Relaxed structures: HfZrN2

One point defect at a time was put into HfZrN2: N vacancy; Hf-on-Zr antisite; Hf vacancy. The perfect cell has 36 atoms. Its lattice was held, and the atoms relaxed.

A neutral Hf-on-Zr antisite in HfZrN2 (P-6m2), 36-atom cell, relaxed in PBEsol (Quantum ESPRESSO):
{"group": "R3m", "cell": {"a": 9.43, "c": 16.242}, "sites": [["Hf", "3a", 0, 0, 0.861], ["Hf", "9b", 0.1108, 0.5554, 0.361], ["Hf", "9b", 0.1109, 0.5554, 0.0279], ["Hf", "9b", 0.111, 0.5555, 0.6944], ["N", "9b", 0.2199, 0.1099, 0.777], ["N", "9b", 0.22, 0.11, 0.9451], ["N", "9b", 0.222, 0.111, 0.279], ["N", "9b", 0.2221, 0.1111, 0.1098], ["N", "9b", 0.2222, 0.4443, 0.279], ["N", "9b", 0.2222, 0.4444, 0.1101], ["Zr", "3a", 0, 0, 0.1944], ["Zr", "3a", 0, 0, 0.5279], ["Zr", "18c", 0.0002, 0.3334, 0.8611]]}
